Relaxed structures: HgZrCO

In HgZrCO, every Zr atom was replaced by Ti or Hf. Each began in the structure of HgZrCO, and the atoms and the lattice relaxed within its symmetry.

HgZrCO (P3m1), unstable to distortion according to a learned potential, relaxed in optB88-vdW (SIESTA):
{"group": "P3m1", "cell": {"a": 3.663, "c": 6.034}, "sites": [["C", "1a", 0, 0, 0.3965], ["Hg", "1a", 0, 0, 0.0381], ["O", "1b", "1/3", "2/3", 0.826], ["Zr", "1b", "1/3", "2/3", 0.4993]]}

HgTiCO (P3m1), unstable to distortion according to a learned potential, relaxed in optB88-vdW (SIESTA):
{"group": "P3m1", "cell": {"a": 3.459, "c": 5.926}, "sites": [["C", "1a", 0, 0, 0.4082], ["Hg", "1a", 0, 0, 0.0458], ["O", "1b", "1/3", "2/3", 0.8056], ["Ti", "1b", "1/3", "2/3", 0.5005]]}

HgHfCO (P3m1), unstable to distortion according to a learned potential, relaxed in optB88-vdW (SIESTA):
{"group": "P3m1", "cell": {"a": 3.634, "c": 6.03}, "sites": [["C", "1a", 0, 0, 0.3988], ["Hf", "1b", "1/3", "2/3", 0.4994], ["Hg", "1a", 0, 0, 0.0393], ["O", "1b", "1/3", "2/3", 0.8225]]}

HgTiCO (P3m1), held on the lattice of HgZrCO, relaxed in PBEsol (VASP):
{"group": "P3m1", "cell": {"a": 3.634, "c": 5.96}, "sites": [["C", "1a", 0, 0, 0.4131], ["Hg", "1a", 0, 0, 0.0506], ["O", "1b", "1/3", "2/3", 0.7963], ["Ti", "1b", "1/3", "2/3", 0.5]]}

HgTiCO (P3m1), held on the lattice of HgZrCO, relaxed in optB88-vdW (SIESTA):
{"group": "P3m1", "cell": {"a": 3.663, "c": 6.034}, "sites": [["C", "1a", 0, 0, 0.4148], ["Hg", "1a", 0, 0, 0.0487], ["O", "1b", "1/3", "2/3", 0.796], ["Ti", "1b", "1/3", "2/3", 0.5005]]}
